Relaxed structures: ZrN

In ZrN, every Zr atom was replaced by Ti, V, In or Hf. Each began in the structure of ZrN, and the atoms and the lattice relaxed within its symmetry.

TiN (Fm-3m), relaxed in PBEsol (SIESTA):
{"group": "Fm-3m", "cell": {"a": 4.218}, "sites": [["N", "4a", 0, 0, 0], ["Ti", "4b", 0, 0, 0.5]]}

VN (Fm-3m), unstable to distortion according to a learned potential, relaxed in PBEsol (SIESTA):
{"group": "Fm-3m", "cell": {"a": 4.09}, "sites": [["N", "4a", 0, 0, 0], ["V", "4b", 0, 0, 0.5]]}

InN (Fm-3m), relaxed in PBEsol (SIESTA):
{"group": "Fm-3m", "cell": {"a": 4.682}, "sites": [["In", "4b", 0, 0, 0.5], ["N", "4a", 0, 0, 0]]}

InN (Fm-3m), held on the lattice of ZrN, relaxed in PBE (VASP):
{"group": "Fm-3m", "cell": {"a": 4.597}, "sites": [["In", "4b", 0, 0, 0.5], ["N", "4a", 0, 0, 0]]}
